Crystal record: AgIO3 (P63)

This crystal was derived from LiIO3 (P63) by replacing Li by Ag.

Quantum ESPRESSO relaxed the cell in PBEsol, with GBRV 1.5 ultrasoft PBEsol pseudopotentials, cutoffs of 50 Ry for the orbitals and 400 Ry for the density, and Gaussian smearing of 0.1 eV. That geometry also served for the hybrid HSE06@PBE (GPAW). A copy was also relaxed with the machine-learned potential MACE-MPA-0.

Computing times, on virtual CPUs of a shared server
Method | k-points | One run
PBEsol (Quantum ESPRESSO) | 6×6×6 | 2 min on 4 CPUs
HSE06@PBE (GPAW) | 4×4×3 | not given
MACE-MPA-0 | n/a | under 1 s on 1 CPU
One run is the wall time to compute the 10-atom cell from scratch, at fixed geometry with those k-points, plus any analysis of its bands, orbitals and charges, which differs between methods.

The HSE06@PBE k-mesh misses a band edge, which was reached by a step of 0.22 eV along the PBEsol bands. Spin-orbit coupling is left out of the properties listed below, though the crystal holds I. The formation energy's elemental references include the I2 molecule.

The crystal is hexagonal (P63). Its primitive cell in POSCAR format:
AgIO3
1.0
5.8294 0 0
-2.9147 5.0484 0
0 0 5.498
Ag O I
2 6 2
Direct
0 0 0.0817
0 0 0.5817
0.6895 0.6235 0.3379
0.3105 0.3765 0.8379
0.066 0.6895 0.8379
0.3765 0.066 0.3379
0.6235 0.934 0.8379
0.934 0.3105 0.3379
0.6667 0.3333 0.495
0.3333 0.6667 0.995

Property | PBEsol | HSE06@PBE | MACE-MPA-0
Band gap (eV) | 2.03 | 3.53 | n/a
Formation energy (eV/atom) | −0.324 | n/a | −0.456
Volume per atom (Å³) | 16.18 | n/a | 18.16
Harmonic-mean electron mass (m_e) | 0.910 | n/a | n/a

In PBEsol the gap is nearly direct; the valence edge is mainly O p and Ag d; the conduction edge is mainly I p and O p. Local-orbital PBE in the program SIESTA disagrees on the formation energy, giving −0.075 eV/atom.

At 0 K, MACE-MPA-0 finds it unstable against strain.